Relaxed structures: Pb4AsI5

Films of Pb4AsI5 were cut with (010) or (100) faces. Each has the bulk's composition, and bare surfaces. Indices refer to the conventional cell of the ordered crystal (C2/m). The in-plane lattice was held at the bulk's, and all atoms relaxed.

Pb4AsI5 (C2/m), relaxed in PBEsol (our DFT code):
{"group": "C2/m", "cell": {"a": 19.692, "b": 4.458, "c": 8.937, "beta": 103.84}, "sites": [["As", "2a", 0, 0, 0], ["I", "2c", 0, 0, 0.5], ["I", "4i", 0.1676, 0.5, 0.824], ["I", "4i", 0.1689, 0.5, 0.3408], ["Pb", "4i", 0.0027, 0.5, 0.2279], ["Pb", "4i", 0.1538, 0, 0.0785]]}

Pb4AsI5 (C2/m), relaxed in r2SCAN (our DFT code):
{"group": "C2/m", "cell": {"a": 20.083, "b": 4.533, "c": 9.103, "beta": 103.61}, "sites": [["As", "2a", 0, 0, 0], ["I", "2c", 0, 0, 0.5], ["I", "4i", 0.1663, 0.5, 0.3366], ["I", "4i", 0.1671, 0.5, 0.8279], ["Pb", "4i", 0.002, 0.5, 0.2264], ["Pb", "4i", 0.1516, 0, 0.0779]]}

Pb4AsI5 (C2/m), relaxed in BLYP (VASP):
{"group": "C2/m", "cell": {"a": 21.159, "b": 4.714, "c": 9.506, "beta": 102.59}, "sites": [["As", "2a", 0, 0, 0], ["I", "2c", 0, 0, 0.5], ["I", "4i", 0.1583, 0.5, 0.3246], ["I", "4i", 0.1651, 0.5, 0.8388], ["Pb", "4i", 0.0003, 0.5, 0.7742], ["Pb", "4i", 0.1469, 0, 0.0759]]}

Pb4AsI5 (C2/m), relaxed in LDA (GPAW):
{"group": "C2/m", "cell": {"a": 19.37, "b": 4.398, "c": 8.768, "beta": 104.79}, "sites": [["As", "2a", 0, 0, 0], ["I", "2c", 0, 0, 0.5], ["I", "4i", 0.1663, 0.5, 0.8194], ["I", "4i", 0.1733, 0.5, 0.3479], ["Pb", "4i", 0.0049, 0.5, 0.2299], ["Pb", "4i", 0.1554, 0, 0.0798]]}

The (010) surface of Pb4AsI5 (C2/m), 8.9 Å film, relaxed in HSE06 (our DFT code):
40
Lattice="20.1669 -0.1012 0 -2.0318 8.9032 0 0 0 19.6875" pbc="T T F"
I 16.662 1.365 6.127
I 1.473 7.437 6.127
I 2.765 2.908 6.255
I 15.37 5.894 6.255
Pb -0.44 2.092 6.496
Pb 18.575 6.71 6.496
Pb 6.298 3.768 6.635
Pb 11.837 5.034 6.635
I 10.083 -0.051 6.665
As 9.068 4.401 6.682
Pb 2.919 0.607 8.306
Pb 15.216 8.195 8.306
As 0 0 8.397
I -1.016 4.452 8.415
Pb 9.569 2.384 8.603
Pb 8.566 6.418 8.603
I 6.359 1.513 8.691
I 12.76 2.99 8.671
I 5.375 5.812 8.671
I 11.776 7.289 8.691
I 16.475 1.309 11.017
I 2.709 2.888 10.996
I 15.426 5.914 10.996
I 1.661 7.493 11.017
Pb 19.665 1.916 11.084
Pb -1.53 6.886 11.084
I 10.083 -0.051 11.273
As 9.068 4.401 11.29
Pb 6.148 3.794 11.382
Pb 11.987 5.008 11.382
As 0 0 13.005
I -1.016 4.452 13.023
Pb 2.77 0.633 13.053
Pb 15.365 8.169 13.053
Pb 9.507 2.309 13.191
Pb 8.628 6.493 13.191
I 6.302 1.493 13.433
I 11.833 7.309 13.433
I 12.573 2.935 13.561
I 5.563 5.867 13.561

The (010) surface of Pb4AsI5 (C2/m), 8.9 Å film, relaxed in PBEsol (our DFT code):
40
Lattice="19.5816 0.0007 0 -1.9288 8.7262 0 0 0 19.6875" pbc="T T F"
I 16.095 1.485 6.225
I 1.558 7.241 6.225
I 2.714 2.92 6.321
I 14.939 5.807 6.321
Pb -0.439 2.063 6.598
Pb 18.091 6.663 6.598
I 9.791 0 6.696
As 8.826 4.363 6.654
Pb 6.07 3.68 6.753
Pb 11.583 5.046 6.753
Pb 2.895 0.612 8.368
Pb 14.758 8.115 8.368
As 0 0 8.519
Pb 9.344 2.408 8.626
I -0.964 4.363 8.556
Pb 8.309 6.319 8.626
I 12.524 2.976 8.749
I 5.129 5.751 8.749
I 6.208 1.44 8.82
I 11.445 7.287 8.82
I 15.884 1.388 10.938
I 2.618 2.924 10.867
I 15.034 5.803 10.867
I 1.769 7.339 10.938
I 9.791 0 11.131
Pb 19.064 1.956 11.062
Pb -1.411 6.77 11.062
As 8.826 4.363 11.169
Pb 5.932 3.751 11.319
Pb 11.721 4.976 11.319
Pb 2.756 0.683 12.935
Pb 14.897 8.044 12.935
As 0 0 13.034
I -0.964 4.363 12.991
Pb 9.265 2.3 13.089
Pb 8.388 6.427 13.089
I 6.112 1.444 13.366
I 11.54 7.283 13.366
I 12.313 2.879 13.462
I 5.34 5.848 13.462

The (010) surface of Pb4AsI5 (C2/m), 8.9 Å film, relaxed in r2SCAN (our DFT code):
40
Lattice="20.0067 -0.0219 0 -1.9807 8.8845 0 0 0 19.6875" pbc="T T F"
I 16.44 1.47 6.22
I 1.586 7.393 6.22
I 2.735 2.933 6.27
I 15.291 5.929 6.27
Pb 19.537 2.055 6.487
Pb -1.511 6.808 6.487
Pb 6.253 3.765 6.649
Pb 11.773 5.097 6.649
I 10.003 -0.011 6.66
As 9.013 4.431 6.698
Pb 2.913 0.635 8.337
Pb 15.113 8.228 8.337
As 0 0 8.398
I -0.99 4.442 8.422
Pb 9.538 2.419 8.622
Pb 8.488 6.443 8.622
I 6.336 1.492 8.711
I 12.737 3.038 8.674
I 5.289 5.825 8.674
I 11.69 7.37 8.711
I 16.283 1.372 11.013
I 2.677 2.939 10.976
I 15.349 5.923 10.976
I 1.743 7.491 11.013
Pb 19.482 1.99 11.066
Pb -1.456 6.873 11.066
I 10.003 -0.011 11.266
As 9.013 4.431 11.289
Pb 6.1 3.797 11.35
Pb 11.926 5.066 11.35
As 0 0 12.989
Pb 2.76 0.666 13.038
I -0.99 4.442 13.028
Pb 15.266 8.197 13.038
Pb 9.482 2.354 13.2
Pb 8.544 6.508 13.2
I 6.278 1.498 13.418
I 11.748 7.365 13.418
I 12.579 2.939 13.467
I 5.447 5.923 13.467

The (100) surface of Pb4AsI5 (C2/m), 9.6 Å film, relaxed in HSE06 (our DFT code):
10
Lattice="4.5416 0 0 0 9.1318 0 0 0 19.4585" pbc="T T F"
I 0 0.128 6.497
I 0 4.686 6.498
Pb 2.271 2.407 6.833
Pb 0 0.323 9.729
As 2.271 2.407 9.729
Pb 0 4.49 9.73
I 2.271 6.973 9.729
Pb 2.271 2.406 12.626
I 0 0.127 12.961
I 0 4.685 12.962

The (100) surface of Pb4AsI5 (C2/m), 9.6 Å film, relaxed in PBEsol (our DFT code):
10
Lattice="4.4583 0 0 0 8.9368 0 0 0 19.4585" pbc="T T F"
I 0 0.068 6.535
I 0 4.635 6.529
Pb 2.229 2.351 6.854
Pb 0 0.303 9.732
As 2.229 2.355 9.729
Pb 0 4.407 9.727
I 2.229 6.824 9.729
Pb 2.229 2.359 12.604
I 0 0.076 12.929
I 0 4.643 12.923

The (100) surface of Pb4AsI5 (C2/m), 9.6 Å film, relaxed in r2SCAN (our DFT code):
10
Lattice="4.5329 0 0 0 9.1026 0 0 0 19.4585" pbc="T T F"
I 0 0.104 6.494
I 0 4.696 6.495
Pb 2.266 2.4 6.832
Pb 0 0.321 9.729
As 2.266 2.399 9.729
Pb 0 4.477 9.729
I 2.266 6.95 9.729
Pb 2.266 2.398 12.626
I 0 0.102 12.963
I 0 4.694 12.965

The (100) surface of Pb4AsI5 (C2/m), 9.6 Å film, relaxed in LDA (GPAW):
10
Lattice="4.3976 0 0 0 8.7682 0 0 0 19.4585" pbc="T T F"
I 0 0.029 6.577
I 0 4.586 6.572
Pb 2.199 2.307 6.88
Pb 0 0.29 9.732
As 2.199 2.311 9.729
Pb 0 4.332 9.726
I 2.199 6.695 9.729
Pb 2.199 2.315 12.579
I 0 0.036 12.887
I 0 4.593 12.882
